Relaxed structures: Ti8Ag4Al19Fe

A second Fe atom was put on Al sites at different distances from the first, in Fe-doped Ti2AgAl5. All runs used one cell of 32 atoms, in which the atoms and the lattice relaxed.

Ti8Ag4Al19Fe (I4/mmm), spin-polarized, relaxed in r2SCAN:
{"group": "I4/mmm", "cell": {"a": 8.014, "c": 15.583}, "sites": [["Ag", "4d", 0, 0.5, 0.25], ["Ag", "4e", 0, 0, 0.251], ["Al", "2b", 0, 0, 0.5], ["Al", "4c", 0, 0.5, 0], ["Al", "16n", 0, 0.2425, 0.1239], ["Al", "16n", 0, 0.252, 0.3723], ["Fe", "2a", 0, 0, 0], ["Ti", "8f", 0.25, 0.25, 0.25], ["Ti", "8h", 0.2481, 0.2481, 0.5]]}

Ti8Ag4Al19Fe (I4/mmm), spin-polarized, relaxed in PBEsol:
{"group": "I4/mmm", "cell": {"a": 7.986, "c": 15.465}, "sites": [["Ag", "4d", 0, 0.5, 0.25], ["Ag", "4e", 0, 0, 0.2506], ["Al", "2b", 0, 0, 0.5], ["Al", "4c", 0, 0.5, 0], ["Al", "16n", 0, 0.2403, 0.1228], ["Al", "16n", 0, 0.2526, 0.3718], ["Fe", "2a", 0, 0, 0], ["Ti", "8f", 0.25, 0.25, 0.25], ["Ti", "8h", 0.2477, 0.2477, 0.5]]}

Ti4Ag2Al9Fe (Cm), close pair, spin-polarized, relaxed in r2SCAN:
{"group": "Cm", "cell": {"a": 17.493, "b": 7.994, "c": 8.0, "beta": 117.15}, "sites": [["Ag", "2a", 0.249, 0.5, 0.7508], ["Ag", "2a", 0.2495, 0.5, 0.2483], ["Ag", "2a", 0.2506, 0, 0.7513], ["Ag", "2a", 0.2518, 0, 0.2497], ["Al", "2a", 0.1218, 0, 0.8785], ["Al", "2a", 0.1233, 0, 0.3644], ["Al", "2a", 0.1279, 0.5, 0.8795], ["Al", "2a", 0.1284, 0.5, 0.3762], ["Al", "2a", 0.3723, 0, 0.6246], ["Al", "2a", 0.3726, 0, 0.1201], ["Al", "2a", 0.3764, 0.5, 0.6335], ["Al", "2a", 0.4968, 0.5, 0.4906], ["Al", "2a", 0.4992, 0, 0.4989], ["Al", "2a", 0.4993, 0, 0.999], ["Al", "4b", 0.124, 0.2432, 0.124], ["Al", "4b", 0.127, 0.2472, 0.6268], ["Al", "4b", 0.3726, 0.2586, 0.3679], ["Al", "4b", 0.3765, 0.2662, 0.8826], ["Fe", "2a", 0.3805, 0.5, 0.1293], ["Fe", "2a", 0.499, 0.5, 0.0023], ["Ti", "4b", 0.001, 0.255, 0.2521], ["Ti", "4b", 0.2502, 0.2509, 0.9996], ["Ti", "4b", 0.2505, 0.2494, 0.5007], ["Ti", "4b", 0.4992, 0.2465, 0.7479]]}

Ti4Ag2Al9Fe (Cm), close pair, spin-polarized, relaxed in PBEsol:
{"group": "Cm", "cell": {"a": 17.338, "b": 7.968, "c": 7.954, "beta": 117.17}, "sites": [["Ag", "2a", 0.2495, 0.5, 0.7525], ["Ag", "2a", 0.2504, 0.5, 0.2478], ["Ag", "2a", 0.2507, 0, 0.7523], ["Ag", "2a", 0.2515, 0, 0.2488], ["Al", "2a", 0.12, 0, 0.88], ["Al", "2a", 0.1232, 0, 0.3631], ["Al", "2a", 0.1275, 0.5, 0.8793], ["Al", "2a", 0.1292, 0.5, 0.3762], ["Al", "2a", 0.3719, 0, 0.6243], ["Al", "2a", 0.3719, 0, 0.1188], ["Al", "2a", 0.3774, 0.5, 0.6354], ["Al", "2a", 0.4959, 0.5, 0.4869], ["Al", "2a", 0.4989, 0, 0.4979], ["Al", "2a", 0.4989, 0, 0.9991], ["Al", "4b", 0.1231, 0.242, 0.1231], ["Al", "4b", 0.1271, 0.2464, 0.6268], ["Al", "4b", 0.3723, 0.2605, 0.3653], ["Al", "4b", 0.3775, 0.2703, 0.8853], ["Fe", "2a", 0.3834, 0.5, 0.1286], ["Fe", "2a", 0.4979, 0.5, 0.01], ["Ti", "4b", 0.0011, 0.2555, 0.2519], ["Ti", "4b", 0.2501, 0.2521, 0.9991], ["Ti", "4b", 0.2509, 0.2493, 0.5012], ["Ti", "4b", 0.4988, 0.2459, 0.7467]]}

Ti4Ag2Al9Fe (Cmmm), middle pair, spin-polarized, relaxed in r2SCAN:
{"group": "Cmmm", "cell": {"a": 7.997, "b": 15.592, "c": 3.983}, "sites": [["Ag", "4i", 0, 0.2511, 0], ["Al", "2b", 0, 0.5, 0], ["Al", "4j", 0, 0.1199, 0.5], ["Al", "4j", 0, 0.3722, 0.5], ["Al", "8p", 0.24, 0.124, 0], ["Fe", "2a", 0, 0, 0], ["Ti", "4f", 0.25, 0.25, 0.5], ["Ti", "4h", 0.2451, 0.5, 0.5]]}

Ti4Ag2Al9Fe (Cmmm), middle pair, spin-polarized, relaxed in PBEsol:
{"group": "Cmmm", "cell": {"a": 7.97, "b": 15.449, "c": 3.959}, "sites": [["Ag", "4i", 0, 0.2506, 0], ["Al", "2b", 0, 0.5, 0], ["Al", "4j", 0, 0.1176, 0.5], ["Al", "4j", 0, 0.3716, 0.5], ["Al", "8p", 0.2368, 0.1231, 0], ["Fe", "2a", 0, 0, 0], ["Ti", "4f", 0.25, 0.25, 0.5], ["Ti", "4h", 0.2436, 0.5, 0.5]]}

Ti4Ag2Al9Fe (Cm), far pair, spin-polarized, relaxed in r2SCAN:
{"group": "Cm", "cell": {"a": 17.506, "b": 7.984, "c": 7.993, "beta": 117.12}, "sites": [["Ag", "2a", 0.2484, 0, 0.7502], ["Ag", "2a", 0.2492, 0.5, 0.7516], ["Ag", "2a", 0.2503, 0, 0.2486], ["Ag", "2a", 0.2503, 0.5, 0.249], ["Al", "2a", 0.001, 0, 0.5007], ["Al", "2a", 0.0033, 0.5, 0.5092], ["Al", "2a", 0.0041, 0.5, 0.9971], ["Al", "2a", 0.1236, 0, 0.882], ["Al", "2a", 0.1237, 0, 0.3642], ["Al", "2a", 0.128, 0.5, 0.376], ["Al", "2a", 0.3726, 0, 0.6248], ["Al", "2a", 0.3741, 0, 0.1217], ["Al", "2a", 0.3746, 0.5, 0.6314], ["Al", "2a", 0.3762, 0.5, 0.1193], ["Al", "4b", 0.1237, 0.2507, 0.1179], ["Al", "4b", 0.1274, 0.2559, 0.6332], ["Al", "4b", 0.3729, 0.2514, 0.373], ["Al", "4b", 0.3765, 0.2569, 0.8766], ["Fe", "2a", 0, 0, 0.0007], ["Fe", "2a", 0.1215, 0.5, 0.8728], ["Ti", "4b", 0.0006, 0.2519, 0.2523], ["Ti", "4b", 0.2496, 0.2489, 0.4998], ["Ti", "4b", 0.2503, 0.2514, 0.0005], ["Ti", "4b", 0.4985, 0.2522, 0.7468]]}

Ti4Ag2Al9Fe (Cm), far pair, spin-polarized, relaxed in PBEsol:
{"group": "Cm", "cell": {"a": 17.364, "b": 7.937, "c": 7.958, "beta": 117.17}, "sites": [["Ag", "2a", 0.2477, 0, 0.7506], ["Ag", "2a", 0.2492, 0.5, 0.7525], ["Ag", "2a", 0.2496, 0.5, 0.248], ["Ag", "2a", 0.2498, 0, 0.247], ["Al", "2a", 0.0017, 0, 0.5018], ["Al", "2a", 0.0038, 0.5, 0.5119], ["Al", "2a", 0.0047, 0.5, 0.9957], ["Al", "2a", 0.1225, 0, 0.3592], ["Al", "2a", 0.123, 0, 0.8835], ["Al", "2a", 0.1282, 0.5, 0.376], ["Al", "2a", 0.3717, 0, 0.6251], ["Al", "2a", 0.3738, 0, 0.1207], ["Al", "2a", 0.3752, 0.5, 0.6336], ["Al", "2a", 0.3781, 0.5, 0.119], ["Al", "4b", 0.123, 0.2508, 0.1157], ["Al", "4b", 0.1278, 0.2578, 0.6356], ["Al", "4b", 0.3726, 0.2519, 0.373], ["Al", "4b", 0.3776, 0.259, 0.8779], ["Fe", "2a", 0.0003, 0, 0.9974], ["Fe", "2a", 0.1206, 0.5, 0.8723], ["Ti", "4b", 0.001, 0.2523, 0.2532], ["Ti", "4b", 0.2493, 0.2485, 0.4997], ["Ti", "4b", 0.2502, 0.2537, 0.0007], ["Ti", "4b", 0.4985, 0.252, 0.7469]]}
